Relaxed structures: K2ZnSi2O6

In K2ZnSi2O6, one O atom in 24 (site 1 of 4) was replaced by N, F or Br. All runs used one cell of 44 atoms, in which the atoms and the lattice relaxed.

K2ZnSi2O6 (C2221), relaxed in r2SCAN:
{"group": "C222_1", "cell": {"a": 6.295, "b": 9.542, "c": 10.44}, "sites": [["K", "8c", 0.1091, 0.1735, 0.4248], ["O", "4a", 0.0154, 0.5, 0.5], ["O", "4b", 0, 0.4511, 0.25], ["O", "8c", 0.1386, 0.0795, 0.8765], ["O", "8c", 0.2006, 0.3208, 0.6643], ["Si", "8c", 0.1527, 0.4835, 0.6369], ["Zn", "4b", 0, 0.1943, 0.75]]}

K2ZnSi2O6 (C2221), relaxed in PBEsol:
{"group": "C222_1", "cell": {"a": 6.297, "b": 9.538, "c": 10.435}, "sites": [["K", "8c", 0.1065, 0.1743, 0.4246], ["O", "4a", 0.0142, 0.5, 0.5], ["O", "4b", 0, 0.4484, 0.25], ["O", "8c", 0.1373, 0.0814, 0.8776], ["O", "8c", 0.2033, 0.3212, 0.6658], ["Si", "8c", 0.1535, 0.4844, 0.6371], ["Zn", "4b", 0, 0.1958, 0.75]]}

K2ZnSi2O6 (C2221), relaxed in r2SCAN+rVV10:
{"group": "C222_1", "cell": {"a": 6.21, "b": 9.503, "c": 10.42}, "sites": [["K", "8c", 0.1148, 0.172, 0.4254], ["O", "4a", 0.0117, 0.5, 0.5], ["O", "4b", 0, 0.4499, 0.25], ["O", "8c", 0.1359, 0.0802, 0.8786], ["O", "8c", 0.203, 0.3207, 0.6642], ["Si", "8c", 0.1531, 0.4838, 0.6364], ["Zn", "4b", 0, 0.1943, 0.75]]}

N substituting for O (site 1 of 4) in K2ZnSi2O6 (C2221), 1 in 24, spin-polarized, relaxed in r2SCAN:
{"group": "C2", "cell": {"a": 23.053, "b": 6.28, "c": 9.543, "beta": 114.17}, "sites": [["K", "4c", 0.0367, 0.3578, 0.8647], ["K", "4c", 0.0382, 0.8611, 0.3689], ["K", "4c", 0.2124, 0.6424, 0.5388], ["K", "4c", 0.2129, 0.1396, 0.041], ["N", "2a", 0, 0.7506, 0], ["O", "2b", 0, 0.2646, 0.5], ["O", "4c", 0.0612, 0.6101, 0.6424], ["O", "4c", 0.063, 0.1132, 0.1437], ["O", "4c", 0.0799, 0.9445, 0.9011], ["O", "4c", 0.0829, 0.4514, 0.4055], ["O", "4c", 0.1234, 0.2463, 0.6745], ["O", "4c", 0.1299, 0.7641, 0.1794], ["O", "4c", 0.1679, 0.0511, 0.4902], ["O", "4c", 0.1682, 0.5491, 0.9901], ["O", "4c", 0.1872, 0.8856, 0.7674], ["O", "4c", 0.189, 0.3932, 0.2701], ["O", "4c", 0.2479, 0.2346, 0.7527], ["Si", "4c", 0.0682, 0.4015, 0.5528], ["Si", "4c", 0.0698, 0.9018, 0.0562], ["Si", "4c", 0.1805, 0.0964, 0.666], ["Si", "4c", 0.1833, 0.6008, 0.1666], ["Zn", "4c", 0.1245, 0.7459, 0.8198], ["Zn", "4c", 0.1258, 0.2518, 0.3208]]}

N substituting for O (site 1 of 4) in K2ZnSi2O6 (C2221), 1 in 24, spin-polarized, relaxed in PBEsol:
{"group": "C2", "cell": {"a": 23.051, "b": 6.275, "c": 9.537, "beta": 114.14}, "sites": [["K", "4c", 0.0361, 0.3589, 0.8653], ["K", "4c", 0.0382, 0.8582, 0.3675], ["K", "4c", 0.2123, 0.6446, 0.538], ["K", "4c", 0.213, 0.1421, 0.0405], ["N", "2a", 0, 0.7504, 0], ["O", "2b", 0, 0.2627, 0.5], ["O", "4c", 0.0606, 0.6112, 0.6439], ["O", "4c", 0.0629, 0.116, 0.1443], ["O", "4c", 0.08, 0.9457, 0.9011], ["O", "4c", 0.0837, 0.4536, 0.407], ["O", "4c", 0.1234, 0.2458, 0.6773], ["O", "4c", 0.13, 0.7646, 0.1817], ["O", "4c", 0.1673, 0.048, 0.49], ["O", "4c", 0.1677, 0.5465, 0.99], ["O", "4c", 0.1879, 0.8839, 0.7701], ["O", "4c", 0.1896, 0.392, 0.2729], ["O", "4c", 0.2479, 0.2361, 0.7527], ["Si", "4c", 0.0683, 0.4018, 0.554], ["Si", "4c", 0.0693, 0.9016, 0.0568], ["Si", "4c", 0.1804, 0.0954, 0.6669], ["Si", "4c", 0.1832, 0.6003, 0.1675], ["Zn", "4c", 0.1246, 0.7455, 0.8211], ["Zn", "4c", 0.126, 0.2515, 0.3225]]}

N substituting for O (site 1 of 4) in K2ZnSi2O6 (C2221), 1 in 24, spin-polarized, relaxed in r2SCAN+rVV10:
{"group": "C2", "cell": {"a": 22.992, "b": 6.205, "c": 9.503, "beta": 114.14}, "sites": [["K", "4c", 0.0367, 0.3613, 0.865], ["K", "4c", 0.038, 0.8659, 0.3696], ["K", "4c", 0.2128, 0.637, 0.5409], ["K", "4c", 0.213, 0.1347, 0.0423], ["N", "2a", 0, 0.7475, 0], ["O", "2b", 0, 0.2613, 0.5], ["O", "4c", 0.0603, 0.6129, 0.642], ["O", "4c", 0.062, 0.116, 0.1433], ["O", "4c", 0.0799, 0.9466, 0.901], ["O", "4c", 0.0829, 0.4536, 0.4054], ["O", "4c", 0.1234, 0.2462, 0.6757], ["O", "4c", 0.13, 0.7649, 0.1807], ["O", "4c", 0.1679, 0.0487, 0.4902], ["O", "4c", 0.1682, 0.5469, 0.9903], ["O", "4c", 0.1883, 0.8832, 0.7693], ["O", "4c", 0.19, 0.3909, 0.272], ["O", "4c", 0.2479, 0.2382, 0.7526], ["Si", "4c", 0.068, 0.4021, 0.5528], ["Si", "4c", 0.0695, 0.9024, 0.0562], ["Si", "4c", 0.1807, 0.0959, 0.6665], ["Si", "4c", 0.1835, 0.6006, 0.1673], ["Zn", "4c", 0.1246, 0.7458, 0.8199], ["Zn", "4c", 0.1258, 0.2518, 0.3208]]}

N substituting for O (site 1 of 4) in K2ZnSi2O6 (C2221), 1 in 24, spin-polarized, relaxed in HSE06:
{"group": "C2", "cell": {"a": 23.108, "b": 6.359, "c": 9.596, "beta": 114.25}, "sites": [["K", "4c", 0.0368, 0.3515, 0.8643], ["K", "4c", 0.0384, 0.8542, 0.3681], ["K", "4c", 0.212, 0.6504, 0.5364], ["K", "4c", 0.2128, 0.1475, 0.039], ["N", "2a", 0, 0.7521, 0], ["O", "2b", 0, 0.2676, 0.5], ["O", "4c", 0.0622, 0.6067, 0.6427], ["O", "4c", 0.0639, 0.1087, 0.1444], ["O", "4c", 0.08, 0.9425, 0.9018], ["O", "4c", 0.0828, 0.4489, 0.4058], ["O", "4c", 0.1235, 0.2467, 0.6728], ["O", "4c", 0.1298, 0.7627, 0.1777], ["O", "4c", 0.1679, 0.0538, 0.4905], ["O", "4c", 0.1684, 0.552, 0.9905], ["O", "4c", 0.186, 0.889, 0.7651], ["O", "4c", 0.1879, 0.3959, 0.2679], ["O", "4c", 0.2479, 0.2311, 0.7525], ["Si", "4c", 0.0683, 0.4008, 0.5526], ["Si", "4c", 0.0702, 0.9011, 0.0561], ["Si", "4c", 0.1803, 0.0972, 0.6653], ["Si", "4c", 0.1831, 0.6012, 0.166], ["Zn", "4c", 0.1245, 0.7463, 0.8197], ["Zn", "4c", 0.1257, 0.2519, 0.3207]]}

F substituting for O (site 1 of 4) in K2ZnSi2O6 (C2221), 1 in 24, relaxed in r2SCAN:
{"group": "C2", "cell": {"a": 22.956, "b": 6.444, "c": 9.612, "beta": 114.58}, "sites": [["F", "2a", 0, 0.7298, 0], ["K", "4c", 0.0385, 0.155, 0.2247], ["K", "4c", 0.0398, 0.6465, 0.7064], ["K", "4c", 0.2127, 0.8505, 0.8879], ["K", "4c", 0.2145, 0.3454, 0.3962], ["O", "2b", 0, 0.229, 0.5], ["O", "4c", 0.0612, 0.3977, 0.9761], ["O", "4c", 0.0626, 0.8926, 0.4834], ["O", "4c", 0.0818, 0.5524, 0.2604], ["O", "4c", 0.0826, 0.0489, 0.7608], ["O", "4c", 0.125, 0.2489, 0.5763], ["O", "4c", 0.1251, 0.754, 0.075], ["O", "4c", 0.1665, 0.4492, 0.8444], ["O", "4c", 0.1669, 0.9498, 0.3454], ["O", "4c", 0.1868, 0.6059, 0.6065], ["O", "4c", 0.1872, 0.1103, 0.1082], ["O", "4c", 0.2499, 0.7724, 0.2501], ["Si", "4c", 0.0689, 0.0967, 0.5856], ["Si", "4c", 0.0757, 0.5863, 0.0915], ["Si", "4c", 0.1807, 0.4024, 0.697], ["Si", "4c", 0.1817, 0.9067, 0.1986], ["Zn", "4c", 0.1252, 0.2463, 0.9283], ["Zn", "4c", 0.1253, 0.7528, 0.4321]]}

F substituting for O (site 1 of 4) in K2ZnSi2O6 (C2221), 1 in 24, relaxed in PBEsol:
{"group": "C2", "cell": {"a": 22.97, "b": 6.421, "c": 9.61, "beta": 114.57}, "sites": [["F", "2b", 0, 0.2342, 0.5], ["K", "4c", 0.0385, 0.6542, 0.7245], ["K", "4c", 0.0401, 0.1471, 0.2067], ["K", "4c", 0.2127, 0.3499, 0.388], ["K", "4c", 0.2147, 0.8453, 0.8965], ["O", "2a", 0, 0.7311, 0], ["O", "4c", 0.0605, 0.8954, 0.4737], ["O", "4c", 0.0618, 0.3905, 0.9808], ["O", "4c", 0.0825, 0.0492, 0.7612], ["O", "4c", 0.083, 0.5461, 0.2611], ["O", "4c", 0.125, 0.7488, 0.0742], ["O", "4c", 0.1251, 0.2543, 0.5729], ["O", "4c", 0.166, 0.9522, 0.3437], ["O", "4c", 0.1665, 0.4527, 0.845], ["O", "4c", 0.1875, 0.1081, 0.1055], ["O", "4c", 0.1879, 0.6125, 0.6071], ["O", "4c", 0.25, 0.2702, 0.7502], ["Si", "4c", 0.0689, 0.5958, 0.0849], ["Si", "4c", 0.0758, 0.085, 0.5909], ["Si", "4c", 0.1807, 0.9033, 0.1962], ["Si", "4c", 0.1818, 0.4077, 0.698], ["Zn", "4c", 0.1253, 0.7464, 0.4268], ["Zn", "4c", 0.1253, 0.2528, 0.9308]]}

F substituting for O (site 1 of 4) in K2ZnSi2O6 (C2221), 1 in 24, relaxed in r2SCAN+rVV10:
{"group": "C2", "cell": {"a": 22.886, "b": 6.363, "c": 9.564, "beta": 114.53}, "sites": [["F", "2a", 0, 0.7341, 0], ["K", "4c", 0.0382, 0.1515, 0.2238], ["K", "4c", 0.0398, 0.6412, 0.7045], ["K", "4c", 0.2127, 0.854, 0.8874], ["K", "4c", 0.2148, 0.3528, 0.3934], ["O", "2b", 0, 0.2328, 0.5], ["O", "4c", 0.0599, 0.3956, 0.9736], ["O", "4c", 0.0613, 0.89, 0.4812], ["O", "4c", 0.0819, 0.5505, 0.2602], ["O", "4c", 0.0826, 0.0464, 0.7607], ["O", "4c", 0.1249, 0.2488, 0.5744], ["O", "4c", 0.1253, 0.7532, 0.0732], ["O", "4c", 0.1666, 0.953, 0.3449], ["O", "4c", 0.1667, 0.4506, 0.8443], ["O", "4c", 0.1878, 0.6084, 0.6066], ["O", "4c", 0.1884, 0.1123, 0.1083], ["O", "4c", 0.2499, 0.7682, 0.251], ["Si", "4c", 0.0686, 0.0962, 0.5849], ["Si", "4c", 0.0754, 0.5859, 0.0903], ["Si", "4c", 0.181, 0.4023, 0.6964], ["Si", "4c", 0.1819, 0.9069, 0.1984], ["Zn", "4c", 0.1252, 0.2461, 0.9282], ["Zn", "4c", 0.1253, 0.753, 0.4318]]}

F substituting for O (site 1 of 4) in K2ZnSi2O6 (C2221), 1 in 24, relaxed in HSE06:
{"group": "C2", "cell": {"a": 23.058, "b": 6.526, "c": 9.668, "beta": 114.72}, "sites": [["F", "2a", 0, 0.7254, 0], ["K", "4c", 0.0387, 0.161, 0.2252], ["K", "4c", 0.0403, 0.654, 0.7085], ["K", "4c", 0.2126, 0.8447, 0.8878], ["K", "4c", 0.2141, 0.336, 0.399], ["O", "2b", 0, 0.2251, 0.5], ["O", "4c", 0.063, 0.4012, 0.9792], ["O", "4c", 0.0639, 0.8962, 0.4854], ["O", "4c", 0.0822, 0.5552, 0.2603], ["O", "4c", 0.0829, 0.0517, 0.7603], ["O", "4c", 0.1248, 0.2497, 0.578], ["O", "4c", 0.1255, 0.7539, 0.0779], ["O", "4c", 0.1664, 0.4464, 0.8445], ["O", "4c", 0.1682, 0.945, 0.347], ["O", "4c", 0.1853, 0.6035, 0.6069], ["O", "4c", 0.1861, 0.1074, 0.1089], ["O", "4c", 0.2496, 0.2763, 0.7502], ["Si", "4c", 0.0691, 0.0978, 0.586], ["Si", "4c", 0.0761, 0.5881, 0.0926], ["Si", "4c", 0.1802, 0.4022, 0.6975], ["Si", "4c", 0.182, 0.9057, 0.1995], ["Zn", "4c", 0.1252, 0.2458, 0.9288], ["Zn", "4c", 0.1253, 0.753, 0.4324]]}

Br substituting for O (site 1 of 4) in K2ZnSi2O6 (C2221), 1 in 24, relaxed in r2SCAN:
{"group": "C2", "cell": {"a": 23.474, "b": 6.508, "c": 9.608, "beta": 113.92}, "sites": [["Br", "2a", 0, 0.8246, 0], ["K", "4c", 0.0371, 0.1881, 0.2377], ["K", "4c", 0.0427, 0.6548, 0.7096], ["K", "4c", 0.2132, 0.8388, 0.8881], ["K", "4c", 0.2157, 0.3348, 0.4022], ["O", "2b", 0, 0.2229, 0.5], ["O", "4c", 0.0631, 0.8981, 0.4783], ["O", "4c", 0.0656, 0.3971, 0.978], ["O", "4c", 0.0831, 0.0474, 0.7579], ["O", "4c", 0.0933, 0.5429, 0.2681], ["O", "4c", 0.1204, 0.259, 0.5694], ["O", "4c", 0.1424, 0.7207, 0.0867], ["O", "4c", 0.164, 0.443, 0.8419], ["O", "4c", 0.1698, 0.9443, 0.344], ["O", "4c", 0.1827, 0.6143, 0.6077], ["O", "4c", 0.1898, 0.0947, 0.1039], ["O", "4c", 0.2424, 0.2776, 0.7327], ["Si", "4c", 0.0684, 0.0978, 0.5827], ["Si", "4c", 0.0891, 0.5752, 0.1008], ["Si", "4c", 0.1759, 0.4061, 0.6906], ["Si", "4c", 0.1888, 0.8976, 0.2041], ["Zn", "4c", 0.1259, 0.7599, 0.43], ["Zn", "4c", 0.1271, 0.2341, 0.9292]]}

Br substituting for O (site 1 of 4) in K2ZnSi2O6 (C2221), 1 in 24, relaxed in PBEsol:
{"group": "C2", "cell": {"a": 23.477, "b": 6.493, "c": 9.605, "beta": 114.04}, "sites": [["Br", "2a", 0, 0.8227, 0], ["K", "4c", 0.037, 0.1873, 0.2373], ["K", "4c", 0.0434, 0.6563, 0.7101], ["K", "4c", 0.213, 0.8375, 0.8881], ["K", "4c", 0.2157, 0.334, 0.4027], ["O", "2b", 0, 0.2239, 0.5], ["O", "4c", 0.0625, 0.8957, 0.4757], ["O", "4c", 0.065, 0.3958, 0.9745], ["O", "4c", 0.084, 0.0443, 0.7582], ["O", "4c", 0.094, 0.5396, 0.268], ["O", "4c", 0.1204, 0.2588, 0.5667], ["O", "4c", 0.1419, 0.7223, 0.0832], ["O", "4c", 0.1635, 0.4465, 0.8406], ["O", "4c", 0.1692, 0.9472, 0.343], ["O", "4c", 0.1836, 0.616, 0.6063], ["O", "4c", 0.1903, 0.0978, 0.1026], ["O", "4c", 0.2427, 0.2758, 0.7332], ["Si", "4c", 0.0685, 0.0964, 0.5817], ["Si", "4c", 0.0888, 0.5746, 0.099], ["Si", "4c", 0.176, 0.407, 0.6894], ["Si", "4c", 0.1885, 0.8993, 0.2028], ["Zn", "4c", 0.1258, 0.7593, 0.4279], ["Zn", "4c", 0.1272, 0.2351, 0.9273]]}

Br substituting for O (site 1 of 4) in K2ZnSi2O6 (C2221), 1 in 24, relaxed in r2SCAN+rVV10:
{"group": "C2", "cell": {"a": 23.34, "b": 6.424, "c": 9.565, "beta": 113.8}, "sites": [["Br", "2a", 0, 0.8282, 0], ["K", "4c", 0.038, 0.1848, 0.2397], ["K", "4c", 0.0415, 0.6481, 0.7072], ["K", "4c", 0.2129, 0.8444, 0.8861], ["K", "4c", 0.2165, 0.3437, 0.3996], ["O", "2b", 0, 0.2261, 0.5], ["O", "4c", 0.0619, 0.8937, 0.4776], ["O", "4c", 0.0639, 0.3953, 0.9752], ["O", "4c", 0.0828, 0.0446, 0.7584], ["O", "4c", 0.0926, 0.5418, 0.2674], ["O", "4c", 0.1206, 0.257, 0.5681], ["O", "4c", 0.1418, 0.7209, 0.0844], ["O", "4c", 0.164, 0.445, 0.841], ["O", "4c", 0.1688, 0.949, 0.3424], ["O", "4c", 0.1841, 0.6151, 0.6066], ["O", "4c", 0.1909, 0.0976, 0.1037], ["O", "4c", 0.2429, 0.2729, 0.7323], ["Si", "4c", 0.0681, 0.0961, 0.5828], ["Si", "4c", 0.0881, 0.5746, 0.0991], ["Si", "4c", 0.1764, 0.4054, 0.6899], ["Si", "4c", 0.1885, 0.8986, 0.2033], ["Zn", "4c", 0.1258, 0.7598, 0.4296], ["Zn", "4c", 0.1269, 0.2344, 0.9292]]}

Br substituting for O (site 1 of 4) in K2ZnSi2O6 (C2221), 1 in 24, relaxed in HSE06:
{"group": "C2", "cell": {"a": 23.672, "b": 6.583, "c": 9.654, "beta": 114.04}, "sites": [["Br", "2a", 0, 0.6804, 0], ["K", "4c", 0.0353, 0.3064, 0.8358], ["K", "4c", 0.0446, 0.8367, 0.3771], ["K", "4c", 0.2141, 0.6681, 0.5376], ["K", "4c", 0.2144, 0.1756, 0.0246], ["O", "2b", 0, 0.2796, 0.5], ["O", "4c", 0.0645, 0.5959, 0.6496], ["O", "4c", 0.0682, 0.101, 0.1532], ["O", "4c", 0.083, 0.4488, 0.4088], ["O", "4c", 0.0938, 0.9545, 0.9183], ["O", "4c", 0.1197, 0.2375, 0.6679], ["O", "4c", 0.1438, 0.7814, 0.1959], ["O", "4c", 0.1646, 0.0608, 0.4846], ["O", "4c", 0.1724, 0.5625, 0.9967], ["O", "4c", 0.181, 0.8856, 0.7509], ["O", "4c", 0.1888, 0.4097, 0.2724], ["O", "4c", 0.2413, 0.2187, 0.7502], ["Si", "4c", 0.0684, 0.3994, 0.5542], ["Si", "4c", 0.0902, 0.9228, 0.0768], ["Si", "4c", 0.1753, 0.0933, 0.6583], ["Si", "4c", 0.1898, 0.6047, 0.1732], ["Zn", "4c", 0.1263, 0.7393, 0.8208], ["Zn", "4c", 0.1273, 0.2674, 0.3242]]}
